Crystal record: MgCoO2 (P3m1)

MgCoO2 was derived from MgZnO2 (P3m1; itself made from ZnO by substitution) by replacing Zn by Co.

PBE: plane-wave DFT (VASP), gave the structure
PBE+U: plane-wave DFT (GPAW; U = 3.3 eV on Co 3d, U = 5.0 eV on Cu 3d), at the PBE geometry
CHGNet 0.3.0: machine-learned potential, relaxed for itself

Computing times, on virtual CPUs of a shared server
Method | k-points | One run
PBE (VASP) | 12×12×4 | not given
PBE+U (GPAW) | 12×12×4 | 6.1 min on 6 CPUs
r2SCAN (VASP) | 12×12×4 | not given
CHGNet 0.3.0 | n/a | under 1 s on 1 CPU
One run is the wall time to compute the 8-atom cell from scratch, at fixed geometry with those k-points, plus any analysis of its bands, orbitals and charges, which differs between methods.

Bulk MgCoO2 was computed with parallel spins. At its relaxed geometry under PBE, one antiparallel start ends about 80 meV per magnetic atom lower, so the moment, gap and stability given are not the ground state's.

The crystal is trigonal (P3m1). Its primitive cell in JSON:
{"lattice_angstrom": [[1.6363, -2.8341, 0.0], [-3.2725, 0.0, 0.0], [0.0, 0.0, -10.3635]], "species": ["O", "O", "O", "O", "Mg", "Mg", "Co", "Co"], "fractional": [[0.0, 0.0, 0.5566], [0.6667, 0.3333, 0.8097], [0.0, 0.0, 0.0611], [0.6667, 0.3333, 0.3076], [0.6667, 0.3333, 0.003], [0.0, 0.0, 0.2542], [0.0, 0.0, 0.7466], [0.6667, 0.3333, 0.5005]]}

At 0 K, CHGNet 0.3.0 finds no imaginary vibration in a supercell of 32 atoms.

Method | Band gap (eV) | Formation energy (eV/atom) | Spin moment per atom (μB) | Volume per atom (Å³)
PBE | 0.27 | −1.653 | 0.75 | 12.01
PBE+U | 1.16 | n/a | 0.75 | n/a
CHGNet 0.3.0 | n/a | n/a | n/a | 12.26

The PBE gap is so narrow that the bands may be crossed or inverted. Local-orbital LDA in the program SIESTA has no result, as its relaxation didn't settle in 14 steps.

A sample of this composition has been made, with a cell that fits Fm-3m (Chen et al., 2015).